Relaxed structures: Ta4Nb4As3P5

A uniaxial stress strained Ta4Nb4As3P5 along [100]. Positive strain is tensile. Indices refer to the conventional cell of the ordered crystal (Pm). The atoms and the rest of the lattice relaxed, so that the only stress is the imposed one.

Ta4Nb4As3P5 (Pm), -0.8% uniaxial strain along [100], relaxed in PBE (GPAW):
{"group": "Pm", "cell": {"a": 6.732, "b": 3.396, "c": 11.567, "beta": 90.04}, "sites": [["As", "1a", 0.2509, 0, 0.1658], ["As", "1b", 0.2493, 0.5, 0.4172], ["As", "1b", 0.5002, 0.5, 0.6687], ["Nb", "1a", 0.5088, 0, 0.4986], ["Nb", "1b", 0.2506, 0.5, 0.9944], ["Nb", "1b", 0.5114, 0.5, 0.249], ["Nb", "1b", 0.7495, 0.5, 0.9989], ["P", "1a", 0.5009, 0, 0.9158], ["P", "1a", 0.7495, 0, 0.1647], ["P", "1a", 0.9991, 0, 0.9192], ["P", "1b", 0.7517, 0.5, 0.4175], ["P", "1b", 0.9989, 0.5, 0.6692], ["Ta", "1a", 0.2421, 0, 0.7532], ["Ta", "1a", 0.7571, 0, 0.7539], ["Ta", "1a", 0.9916, 0, 0.5041], ["Ta", "1b", 0.9885, 0.5, 0.2486]]}

Ta4Nb4As3P5 (Pm), +0.8% uniaxial strain along [100], relaxed in PBE (GPAW):
{"group": "Pm", "cell": {"a": 6.841, "b": 3.377, "c": 11.513, "beta": 90.04}, "sites": [["As", "1a", 0.2507, 0, 0.1667], ["As", "1b", 0.2494, 0.5, 0.4172], ["As", "1b", 0.5003, 0.5, 0.6694], ["Nb", "1a", 0.5092, 0, 0.4979], ["Nb", "1b", 0.2506, 0.5, 0.9939], ["Nb", "1b", 0.5119, 0.5, 0.2492], ["Nb", "1b", 0.7496, 0.5, 0.9985], ["P", "1a", 0.5008, 0, 0.9156], ["P", "1a", 0.7496, 0, 0.1652], ["P", "1a", 0.9992, 0, 0.9191], ["P", "1b", 0.7516, 0.5, 0.4174], ["P", "1b", 0.9988, 0.5, 0.6695], ["Ta", "1a", 0.2417, 0, 0.7533], ["Ta", "1a", 0.7574, 0, 0.754], ["Ta", "1a", 0.9912, 0, 0.5033], ["Ta", "1b", 0.988, 0.5, 0.2489]]}

Ta4Nb4As3P5 (Pm), +1.6% uniaxial strain along [100], relaxed in PBE (GPAW):
{"group": "Pm", "cell": {"a": 6.895, "b": 3.368, "c": 11.488, "beta": 90.05}, "sites": [["As", "1a", 0.2507, 0, 0.1671], ["As", "1b", 0.2494, 0.5, 0.4172], ["As", "1b", 0.5003, 0.5, 0.6697], ["Nb", "1a", 0.5093, 0, 0.4976], ["Nb", "1b", 0.2507, 0.5, 0.9936], ["Nb", "1b", 0.5122, 0.5, 0.2493], ["Nb", "1b", 0.7496, 0.5, 0.9982], ["P", "1a", 0.5008, 0, 0.9155], ["P", "1a", 0.7496, 0, 0.1655], ["P", "1a", 0.9993, 0, 0.919], ["P", "1b", 0.7515, 0.5, 0.4173], ["P", "1b", 0.9987, 0.5, 0.6696], ["Ta", "1a", 0.2415, 0, 0.7533], ["Ta", "1a", 0.7576, 0, 0.754], ["Ta", "1a", 0.9911, 0, 0.503], ["Ta", "1b", 0.9877, 0.5, 0.249]]}

Ta4Nb4As3P5 (Pm), +1.6% uniaxial strain along [100], other dimensions held, relaxed in PBE (GPAW):
{"group": "Pm", "cell": {"a": 6.895, "b": 3.387, "c": 11.54, "beta": 90.04}, "sites": [["As", "1a", 0.2507, 0, 0.1668], ["As", "1b", 0.2493, 0.5, 0.4172], ["As", "1b", 0.5003, 0.5, 0.6696], ["Nb", "1a", 0.5093, 0, 0.4978], ["Nb", "1b", 0.2506, 0.5, 0.9937], ["Nb", "1b", 0.5122, 0.5, 0.2492], ["Nb", "1b", 0.7497, 0.5, 0.9984], ["P", "1a", 0.5008, 0, 0.9155], ["P", "1a", 0.7497, 0, 0.1654], ["P", "1a", 0.9992, 0, 0.9189], ["P", "1b", 0.7516, 0.5, 0.4174], ["P", "1b", 0.9987, 0.5, 0.6695], ["Ta", "1a", 0.2415, 0, 0.7533], ["Ta", "1a", 0.7576, 0, 0.754], ["Ta", "1a", 0.991, 0, 0.5032], ["Ta", "1b", 0.9877, 0.5, 0.249]]}
